Magnetic moments of EuHgSnS4 (Pnn2)

The starting structure is that of BaHgSnS4 (Pnn2), with Ba replaced by Eu.

VASP relaxed the atoms and the lattice in PBE+U, with PBE PAW potentials (S, Sn_d, Eu, Hg), a 520 eV cutoff, Gaussian smearing of 0.05 eV, U = 6 eV on Eu f and 2×2×4 k-points along the computed cell's own vectors. The spins are collinear and spin–orbit coupling is left out, so no moment has an orbital part. An atom's moment is the part within a sphere round it, so the atoms' moments needn't add up to the cell's. In a test, a search of spin orders like the one below ended with antiparallel spins for three in four known antiferromagnets, and with parallel ones for seven in eight ferromagnets.

Computing times, on virtual CPUs of a shared Intel Xeon server
Method | k-points | Work | Runs | Total CPU time
PBE+U (VASP) | 2×2×4 | 1 cell of 28 atoms, relaxed | 8 | 29 h
A total includes any relaxation, mostly from another method's geometry, and further runs for band edges, spin states, other properties or references, whose cells and meshes can differ.

The relaxed crystal lies within 0.1 Å of the higher symmetry Ama2. In a test of crystals so near a higher symmetry, about one in twenty had stopped over 1 meV per atom short of its minimum. The PBE+U formation energy is against the pure elements, each relaxed by the same method. It includes the fitted corrections of Wang et al. (2021) that the Materials Project uses: −0.503 eV for each S. In a test on known compounds, such values lay typically 0.05 eV per atom from measured enthalpies, and over 0.18 in one case of ten. It doesn't show whether the crystal is stable against other compounds.

The crystal is orthorhombic, Pnn2 (No. 34), with a = 10.563 Å, b = 10.651 Å, c = 6.658 Å. These and the sites are of the conventional cell, and the computed one has 28 atoms.

Element | Site | Position | Spin moment in PBE+U (μB)
S | 4c | 0.5729, 0.2362, 0.2311 | −0.01
S | 4c | 0.0727, 0.7642, 0.2318 | −0.01
S | 4c | 0.2499, 0.0860, 0.1490 | −0.01
S | 4c | 0.2498, 0.4439, 0.2169 | −0.01
Sn | 4c | 0.7498, 0.2136, 0.4625 | 0.00
Eu | 2b | 0, 1/2, 0.4525 | 6.73
Eu | 2a | 0, 0, 0.9518 | 6.73
Hg | 4c | 0.2512, 0.1670, 0.4970 | 0.00

Net spin moment of the 28-atom cell: PBE+U gives 28.00 μB
Formation energy: PBE+U gives −1.087 eV/atom
Volume: PBE+U gives 26.75 Å³ per atom

In PBE+U the state given has parallel spins, and a gap at the computed k-points. Its spins started with sizes of 7 μB on Eu. The crystal was first relaxed from a start with parallel spins, and two other patterns of signs were then tried at that geometry. The first state is the one given. The nearest other had antiparallel spins that cancel, and lay within 1 meV per atom of Eu of it, above or below. So small a difference leaves the true order open. The relaxation kept the symmetry of the atoms and their starting spins. Any distortions of under 0.02 Å were then averaged out.